Relaxed structures: CsTlCl2

The amount of Cd in CsTlCl2 was varied, by putting it in place of one Tl atom in cells of 28 and 16 atoms. In each cell the atoms and the lattice relaxed.

CsTlCl2 (R3m), relaxed in r2SCAN:
{"group": "R3m", "cell": {"a": 4.637, "c": 24.214}, "sites": [["Cl", "3a", 0, 0, 0.2422], ["Cl", "3a", 0, 0, 0.4225], ["Cs", "3a", 0, 0, 0.9998], ["Tl", "3a", 0, 0, 0.8317]]}

Cd substituting for Tl in CsTlCl2 (R3m), 14.3% Cd, spin-polarized, relaxed in PBEsol:
{"group": "R3", "cell": {"a": 12.085, "c": 23.62}, "sites": [["Cd", "3a", 0, 0, 0.1786], ["Cl", "3a", 0, 0, 0.5771], ["Cl", "3a", 0, 0, 0.7553], ["Cl", "9b", 0.0431, 0.2173, 0.2392], ["Cl", "9b", 0.046, 0.2368, 0.4249], ["Cl", "9b", 0.1346, 0.7214, 0.7576], ["Cl", "9b", 0.1449, 0.7134, 0.5799], ["Cs", "3a", 0, 0, 0.0099], ["Cs", "9b", 0.04, 0.2377, 0.664], ["Cs", "9b", 0.1423, 0.7135, 0.0007], ["Tl", "9b", 0.0508, 0.2357, 0.8344], ["Tl", "9b", 0.136, 0.7094, 0.1679]]}

Cd substituting for Tl in CsTlCl2 (R3m), 14.3% Cd, spin-polarized, relaxed in r2SCAN:
{"group": "R3", "cell": {"a": 12.264, "c": 24.118}, "sites": [["Cd", "3a", 0, 0, 0.8194], ["Cl", "3a", 0, 0, 0.245], ["Cl", "3a", 0, 0, 0.4239], ["Cl", "9b", 0.0461, 0.8121, 0.0858], ["Cl", "9b", 0.0594, 0.7954, 0.9105], ["Cl", "9b", 0.1424, 0.4306, 0.2412], ["Cl", "9b", 0.1629, 0.454, 0.4277], ["Cs", "3a", 0, 0, 0.9869], ["Cs", "9b", 0.0465, 0.8092, 0.6656], ["Cs", "9b", 0.1336, 0.4306, 0.0037], ["Tl", "9b", 0.0401, 0.8, 0.499], ["Tl", "9b", 0.15, 0.4329, 0.8324]]}

Cd substituting for Tl in CsTlCl2 (R3m), 25% Cd, spin-polarized, relaxed in PBEsol:
16
Lattice="9.1798 0 0 4.5899 8.0223 0.0609 -4.5899 -2.6138 7.7938" pbc="T T T"
Cs 2.418 4.095 0.108
Cs 6.738 4.095 0.108
Cs 9.168 7.842 0.065
Cl 4.578 2.501 2.126
Cl 6.685 6.789 2.085
Cl 11.652 6.789 2.085
Cl 9.168 2.871 2.209
Tl 2.335 1.231 3.9
Tl 6.821 1.231 3.9
Tl 4.578 5.452 3.863
Cd 9.168 4.87 3.991
Cl 2.055 4.071 5.604
Cl 7.101 4.071 5.604
Cl -0.012 -0.113 5.739
Cl 4.578 0.483 5.856
Cs 4.578 -2.316 7.705
